Tetragonal Y2S2Te from first principles

Y2S2Te was built from Pr2O2Te (I4/mmm) by replacing O by S, then replacing Pr by Y.

Method
We optimised the atoms and lattice with plane-wave PBEsol in VASP, keeping the symmetry. We then ran the hybrid HSE06 (VASP) and r2SCAN+SOC (VASP) on the result.

Computing times, on virtual CPUs of a shared AMD EPYC server
Method | k-points | One run
PBEsol (VASP) | 9×9×9 | 86 s on 2 CPUs
r2SCAN+SOC (VASP) | 9×9×9 | 4 min on 8 CPUs
HSE06 (VASP) | 8×8×8 | 18 min on 16 CPUs
M06 (VASP) | 5×5×5 | 22 min on 16 CPUs
One run is the wall time to compute the 5-atom cell from scratch, at fixed geometry with those k-points, plus any analysis of its bands, orbitals and charges, which differs between methods. HSE06 (VASP) takes its exact exchange from every second k-point along each axis.

A machine-learned potential finds that this structure, once disturbed, distorts and gains at least 289 meV per atom. The formation energy's elemental references include the S8 molecule.

Structure
data_Y2S2Te
_symmetry_space_group_name_H-M 'I4/mmm'
_symmetry_Int_Tables_number 139
_cell_length_a 4.399
_cell_length_b 4.399
_cell_length_c 13.442
_cell_angle_alpha 90
_cell_angle_beta 90
_cell_angle_gamma 90
loop_
_atom_site_label
_atom_site_fract_x
_atom_site_fract_y
_atom_site_fract_z
S1 0 0.5 0.25
Te1 0 0 0
Y1 0 0 0.3569

Stability
At 0 K, the machine-learned potential MACE-MPA-0 finds it unstable against strain.

Properties
Property | PBEsol | HSE06 | r2SCAN+SOC
Band gap (eV) | 0.57 | 1.35 | 0.93
Formation energy (eV/atom) | −1.642 | n/a | n/a
Volume per atom (Å³) | 26.02 | n/a | n/a
Harmonic-mean electron mass (m_e) | 0.232 | n/a | 0.276
Harmonic-mean hole mass (m_e) | 0.30 | n/a | 0.38

In PBEsol the gap is indirect; the valence edge is mainly S p and Te p; the conduction edge is mainly Y d and Y s. M06 typically makes a semiconductor's gap 0.5 eV too wide. The hybrid M06 in the program VASP disagrees on the band gap, giving 1.80 eV.